AgCuNiSn (P21/m)

The starting structure is that of Cu3Sn (P6_3/mmc), with 1/3 of the Cu replaced by Ni and 1/3 of the Cu replaced by Ag in one ordered arrangement.

How was it computed?
We optimised the atoms and lattice with plane-wave r2SCAN in our DFT code, keeping the symmetry. We then ran the hybrid HSE06 (our DFT code) on the result. For comparison we relaxed it with PBEsol (our DFT code) and the machine-learned potential MACE-MPA-0.

Computing times, on virtual CPUs of a shared Intel Xeon server
Method | k-points | One run
r2SCAN (our DFT code) | 7×8×7 | 2.6 min on 8 CPUs
r2SCAN (VASP) | 7×8×7 | not given
PBEsol (our DFT code) | 7×8×7 | 91 s on 4 CPUs
r2SCAN (our DFT code, second run) | 7×8×7 | 1.7 min on 2 CPUs
HSE06 (our DFT code) | 7×8×7 | 12 min on 16 CPUs
MACE-MPA-0 | n/a | under 1 s on 1 CPU
One run is the wall time to compute the 8-atom cell from scratch, at fixed geometry with those k-points, plus any analysis of its bands, orbitals and charges, which differs between methods.

The properties listed below are for a state with no moment on Ni. HSE06 tends to make a metal's bands too wide and its moments too large, so a GGA is often nearer to measurement. The density of states is a broadened average over interpolated bands, and can be 20% or more from the value at the Fermi level itself.

Where are the atoms?
The crystal is monoclinic (P21/m). Its primitive cell in extended XYZ format, in Å:
8
Lattice="-2.3129 0 4.8203 0 -4.3449 0 5.5066 0 0.507" pbc="T T T"
Ni 1.48 -3.259 4.198
Ni 1.714 -1.086 1.13
Cu 3.059 -1.086 3.4
Cu 0.134 -3.259 1.927
Ag 4.614 -1.086 1.062
Ag -1.421 -3.259 4.265
Sn 0.317 -1.086 3.447
Sn 2.876 -3.259 1.88

What is known of its stability?
At 0 K, MACE-MPA-0 finds no imaginary vibration in a supercell of 64 atoms. In r2SCAN it is unstable against its elements.

What does the calculation predict?
Method | Formation energy (eV/atom) | Volume per atom (Å³) | Bulk modulus (GPa) | Density of states at E_F (states/eV per atom)
r2SCAN | 0.048 | 15.05 | n/a | 0.39
HSE06 | n/a | n/a | n/a | 0.29
PBEsol | −0.032 | 14.75 | n/a | 0.40
MACE-MPA-0 | −0.008 | 15.51 | 100 | n/a

It has no band gap in r2SCAN. It has none in HSE06 either.